Relaxed structures: Hf2TiSe4Te2

Biaxial strain was applied to Hf2TiSe4Te2 in the (0001) plane. Positive strain is tensile. Indices refer to the conventional cell of the ordered crystal (P3m1). The atoms and the rest of the lattice relaxed, so that the only stress is the imposed one.

Hf2TiSe4Te2 (P3m1), relaxed in rev-vdW-DF2 (CP2K):
{"group": "P3m1", "cell": {"a": 3.758, "c": 19.236}, "sites": [["Hf", "1a", 0, 0, 0.3408], ["Hf", "1a", 0, 0, 0.9933], ["Se", "1b", "1/3", "2/3", 0.4228], ["Se", "1c", "2/3", "1/3", 0.2585], ["Se", "1c", "2/3", "1/3", 0.5807], ["Se", "1c", "2/3", "1/3", 0.9134], ["Te", "1b", "1/3", "2/3", 0.0924], ["Te", "1b", "1/3", "2/3", 0.7462], ["Ti", "1a", 0, 0, 0.6519]]}

Hf2TiSe4Te2 (P3m1), +0.8% biaxial strain in the (0001) plane, relaxed in r2SCAN+D3(BJ) (VASP):
{"group": "P3m1", "cell": {"a": 3.782, "c": 19.036}, "sites": [["Hf", "1a", 0, 0, 0.3411], ["Hf", "1a", 0, 0, 0.9929], ["Se", "1b", "1/3", "2/3", 0.4218], ["Se", "1c", "2/3", "1/3", 0.2601], ["Se", "1c", "2/3", "1/3", 0.582], ["Se", "1c", "2/3", "1/3", 0.9145], ["Te", "1b", "1/3", "2/3", 0.0906], ["Te", "1b", "1/3", "2/3", 0.745], ["Ti", "1a", 0, 0, 0.652]]}

Hf2TiSe4Te2 (P3m1), +0.8% biaxial strain in the (0001) plane, relaxed in PBE+D3(BJ) (GPAW):
{"group": "P3m1", "cell": {"a": 3.722, "c": 18.625}, "sites": [["Hf", "1a", 0, 0, 0.3409], ["Hf", "1a", 0, 0, 0.9924], ["Se", "1b", "1/3", "2/3", 0.426], ["Se", "1c", "2/3", "1/3", 0.2554], ["Se", "1c", "2/3", "1/3", 0.5793], ["Se", "1c", "2/3", "1/3", 0.9092], ["Te", "1b", "1/3", "2/3", 0.0949], ["Te", "1b", "1/3", "2/3", 0.7491], ["Ti", "1a", 0, 0, 0.6527]]}

Hf2TiSe4Te2 (P3m1), +0.8% biaxial strain in the (0001) plane, relaxed in rev-vdW-DF2 (CP2K):
{"group": "P3m1", "cell": {"a": 3.788, "c": 19.155}, "sites": [["Hf", "1a", 0, 0, 0.3406], ["Hf", "1a", 0, 0, 0.9933], ["Se", "1b", "1/3", "2/3", 0.4224], ["Se", "1c", "2/3", "1/3", 0.2587], ["Se", "1c", "2/3", "1/3", 0.5812], ["Se", "1c", "2/3", "1/3", 0.9138], ["Te", "1b", "1/3", "2/3", 0.092], ["Te", "1b", "1/3", "2/3", 0.7461], ["Ti", "1a", 0, 0, 0.6519]]}

Hf2TiSe4Te2 (P3m1), +1.6% biaxial strain in the (0001) plane, relaxed in r2SCAN+D3(BJ) (VASP):
{"group": "P3m1", "cell": {"a": 3.812, "c": 18.959}, "sites": [["Hf", "1a", 0, 0, 0.3411], ["Hf", "1a", 0, 0, 0.9929], ["Se", "1b", "1/3", "2/3", 0.4214], ["Se", "1c", "2/3", "1/3", 0.2605], ["Se", "1c", "2/3", "1/3", 0.5824], ["Se", "1c", "2/3", "1/3", 0.9149], ["Te", "1b", "1/3", "2/3", 0.0903], ["Te", "1b", "1/3", "2/3", 0.7447], ["Ti", "1a", 0, 0, 0.6518]]}

Hf2TiSe4Te2 (P3m1), +1.6% biaxial strain in the (0001) plane, relaxed in PBE+D3(BJ) (GPAW):
{"group": "P3m1", "cell": {"a": 3.751, "c": 18.55}, "sites": [["Hf", "1a", 0, 0, 0.3408], ["Hf", "1a", 0, 0, 0.9924], ["Se", "1b", "1/3", "2/3", 0.4256], ["Se", "1c", "2/3", "1/3", 0.2557], ["Se", "1c", "2/3", "1/3", 0.5799], ["Se", "1c", "2/3", "1/3", 0.9097], ["Te", "1b", "1/3", "2/3", 0.0944], ["Te", "1b", "1/3", "2/3", 0.7489], ["Ti", "1a", 0, 0, 0.6527]]}

Hf2TiSe4Te2 (P3m1), +1.6% biaxial strain in the (0001) plane, relaxed in rev-vdW-DF2 (CP2K):
{"group": "P3m1", "cell": {"a": 3.818, "c": 19.072}, "sites": [["Hf", "1a", 0, 0, 0.3406], ["Hf", "1a", 0, 0, 0.9932], ["Se", "1b", "1/3", "2/3", 0.422], ["Se", "1c", "2/3", "1/3", 0.259], ["Se", "1c", "2/3", "1/3", 0.5817], ["Se", "1c", "2/3", "1/3", 0.9141], ["Te", "1b", "1/3", "2/3", 0.0916], ["Te", "1b", "1/3", "2/3", 0.746], ["Ti", "1a", 0, 0, 0.6519]]}

Hf2TiSe4Te2 (P3m1), +2.4% biaxial strain in the (0001) plane, relaxed in r2SCAN+D3(BJ) (VASP):
{"group": "P3m1", "cell": {"a": 3.842, "c": 18.878}, "sites": [["Hf", "1a", 0, 0, 0.341], ["Hf", "1a", 0, 0, 0.9928], ["Se", "1b", "1/3", "2/3", 0.421], ["Se", "1c", "2/3", "1/3", 0.2609], ["Se", "1c", "2/3", "1/3", 0.583], ["Se", "1c", "2/3", "1/3", 0.9152], ["Te", "1b", "1/3", "2/3", 0.0899], ["Te", "1b", "1/3", "2/3", 0.7445], ["Ti", "1a", 0, 0, 0.6518]]}

Hf2TiSe4Te2 (P3m1), +2.4% biaxial strain in the (0001) plane, relaxed in PBE+D3(BJ) (GPAW):
{"group": "P3m1", "cell": {"a": 3.781, "c": 18.477}, "sites": [["Hf", "1a", 0, 0, 0.3407], ["Hf", "1a", 0, 0, 0.9924], ["Se", "1b", "1/3", "2/3", 0.4252], ["Se", "1c", "2/3", "1/3", 0.2561], ["Se", "1c", "2/3", "1/3", 0.5804], ["Se", "1c", "2/3", "1/3", 0.9102], ["Te", "1b", "1/3", "2/3", 0.094], ["Te", "1b", "1/3", "2/3", 0.7486], ["Ti", "1a", 0, 0, 0.6525]]}

Hf2TiSe4Te2 (P3m1), +2.4% biaxial strain in the (0001) plane, relaxed in rev-vdW-DF2 (CP2K):
{"group": "P3m1", "cell": {"a": 3.848, "c": 18.99}, "sites": [["Hf", "1a", 0, 0, 0.3406], ["Hf", "1a", 0, 0, 0.9929], ["Se", "1b", "1/3", "2/3", 0.4217], ["Se", "1c", "2/3", "1/3", 0.2594], ["Se", "1c", "2/3", "1/3", 0.5822], ["Se", "1c", "2/3", "1/3", 0.9143], ["Te", "1b", "1/3", "2/3", 0.0912], ["Te", "1b", "1/3", "2/3", 0.7458], ["Ti", "1a", 0, 0, 0.6518]]}

Hf2TiSe4Te2 (P3m1), +2.4% biaxial strain in the (0001) plane, other dimensions held, relaxed in r2SCAN+D3(BJ) (VASP):
{"group": "P3m1", "cell": {"a": 3.842, "c": 19.112}, "sites": [["Hf", "1a", 0, 0, 0.3411], ["Hf", "1a", 0, 0, 0.9927], ["Se", "1b", "1/3", "2/3", 0.4203], ["Se", "1c", "2/3", "1/3", 0.2619], ["Se", "1c", "2/3", "1/3", 0.5838], ["Se", "1c", "2/3", "1/3", 0.916], ["Te", "1b", "1/3", "2/3", 0.0888], ["Te", "1b", "1/3", "2/3", 0.7436], ["Ti", "1a", 0, 0, 0.6519]]}

Hf2TiSe4Te2 (P3m1), +2.4% biaxial strain in the (0001) plane, other dimensions held, relaxed in PBE+D3(BJ) (GPAW):
{"group": "P3m1", "cell": {"a": 3.781, "c": 18.696}, "sites": [["Hf", "1a", 0, 0, 0.3407], ["Hf", "1a", 0, 0, 0.9925], ["Se", "1b", "1/3", "2/3", 0.4243], ["Se", "1c", "2/3", "1/3", 0.2569], ["Se", "1c", "2/3", "1/3", 0.581], ["Se", "1c", "2/3", "1/3", 0.9112], ["Te", "1b", "1/3", "2/3", 0.0931], ["Te", "1b", "1/3", "2/3", 0.7477], ["Ti", "1a", 0, 0, 0.6525]]}

Hf2TiSe4Te2 (P3m1), +2.4% biaxial strain in the (0001) plane, other dimensions held, relaxed in rev-vdW-DF2 (CP2K):
{"group": "P3m1", "cell": {"a": 3.848, "c": 19.238}, "sites": [["Hf", "1a", 0, 0, 0.3405], ["Hf", "1a", 0, 0, 0.9933], ["Se", "1b", "1/3", "2/3", 0.4207], ["Se", "1c", "2/3", "1/3", 0.2602], ["Se", "1c", "2/3", "1/3", 0.5829], ["Se", "1c", "2/3", "1/3", 0.9155], ["Te", "1b", "1/3", "2/3", 0.0904], ["Te", "1b", "1/3", "2/3", 0.7447], ["Ti", "1a", 0, 0, 0.6517]]}
